Computed properties of DyZr2N3 (P-3m1)

DyZr2N3 was derived from YZr2N3 (P-3m1) by replacing Y by Dy.

Method
PBEsol: plane-wave DFT (our DFT code), gave the structure
HSE06: hybrid DFT (our DFT code), relaxed for itself
PET-OMat-S: machine-learned potential, relaxed for itself

Computing times, on virtual CPUs of a shared AMD EPYC server
Method | k-points | One run
PBEsol (our DFT code) | 13×13×5 | 79 s on 1 CPU
r2SCAN (our DFT code) | 13×13×5 | 2 min on 1 CPU
HSE06 (our DFT code) | 11×11×4 | 10 min on 16 CPUs
PET-OMat-S | n/a | under 1 s on 1 CPU
One run is the wall time to compute the 6-atom cell from scratch, at fixed geometry with those k-points, plus any analysis of its bands, orbitals and charges, which differs between methods.

PBEsol: Without U the 4f levels lie too near the Fermi level. HSE06: An open 4f shell can settle in one of several states, which need not be the lowest. HSE06 tends to make a metal's bands too wide and its moments too large, so a GGA is often nearer to measurement. The density of states is a broadened average over interpolated bands, and can be 20% or more from the value at the Fermi level itself. Bulk DyZr2N3 was computed with parallel spins. At its relaxed geometry under PBEsol, the lower of two antiparallel starts ends within 15 meV per magnetic atom, so the true order is left open.

Properties
Property | Method and value
Formation energy (eV/atom) | PBEsol gives −1.925, PET-OMat-S gives −1.822
Spin moment per atom (μB) | PBEsol gives 0.78, HSE06 gives 0.79
Volume per atom (Å³) | PBEsol gives 12.40, HSE06 gives 12.66, PET-OMat-S gives 12.85
Bulk modulus (GPa) | PET-OMat-S gives 206
Density of states at E_F (states/eV per atom) | PBEsol gives 1.12, HSE06 gives 0.43

It has no band gap in PBEsol, and the states at the Fermi level are mainly Dy f. It has none in HSE06 either. All-electron PBEsol in the program FLEUR disagrees on the density of states at E_F, giving 2.16 states/eV per atom.

Stability
At 0 K, PET-OMat-S finds no imaginary vibration in a supercell of 24 atoms.

Structure
The crystal is trigonal, P-3m1 (No. 164), with a = 3.259 Å, c = 8.087 Å. Its sites are N 1b (0, 0, 1/2), 2d (2/3, 1/3, 0.182); Dy 1a (0, 0, 0); Zr 2d (1/3, 2/3, 0.337).